Ba2MgBi2 (Cmc21)

The starting structure is a calculated one from the Open Quantum Materials Database.

Structure relaxed by r2SCAN in our DFT code. Relaxed separately: PBEsol (our DFT code).

Computing times, on virtual CPUs of a shared AMD EPYC server
Method | k-points | One run
r2SCAN (our DFT code) | 5×5×3 | 2.1 min on 1 CPU
PBEsol (our DFT code) | 5×5×3 | 65 s on 1 CPU
r2SCAN+D3(BJ) (our DFT code) | 5×5×3 | 72 s on 1 CPU
HSE06 (VASP) | 3×3×2 | not given
DD-r2SCANH (our DFT code) | 3×3×2 | 1.7 min on 2 CPUs
One run is the wall time to compute the 10-atom cell from scratch, at fixed geometry with those k-points, plus any analysis of its bands, orbitals and charges, which differs between methods. One run of DD-r2SCANH (our DFT code) leaves out the run for its permittivity.

Spin-orbit coupling is left out of the properties listed below, though the crystal holds Bi. For the thermal conductivity, force constants were fitted to randomly displaced supercells, with k-meshes of their own, for the phonons' Boltzmann equation with three-phonon, four-phonon and isotope scattering. The crystal is perfect, ordered and at its 0 K volume, and conduction and scattering by electrons are left out. With r2SCAN or PBEsol, half of about 90 measured crystals came within a fifth and nine in ten within a factor of 2, not counting the softest and most anharmonic, for which no value is given. Heat that tunnels between modes is added, by Wigner's formula. A random alloy can conduct several times less than an ordered one, and tens of times less if its masses differ widely. A learned potential lacks long-range dipole forces, and is typically 10 to 25% from DFT.

{"space_group": "Cmc21 (No. 36)", "abc_angstrom": [5.013, 18.75, 8.641], "angles": [90, 90, 90], "sites": [["Mg", "4a", 0, 0.5921, 0.1484], ["Ba", "4a", 0, 0.033, 0.5008], ["Ba", "4a", 0, 0.2052, 0.8296], ["Bi", "4a", 0, 0.1682, 0.2276], ["Bi", "4a", 0, 0.4375, 0.2951]]}

At 0 K, r2SCAN finds no imaginary vibration at the zone centre.

Property | r2SCAN | PBEsol
Band gap (eV) | 0.85 | 0.49
Formation energy (eV/atom) | −1.025 | −0.853
Volume per atom (Å³) | 40.61 | 38.95
Mean lattice thermal conductivity at 300 K (W/(m K)) | 1.37 | 1.30

In r2SCAN the gap is direct; the valence edge is mainly Bi p. AK13 in the program VASP disagrees on the band gap, giving 1.52 eV. The hybrid DD-r2SCANH in our DFT code disagrees on the band gap, giving 1.20 eV.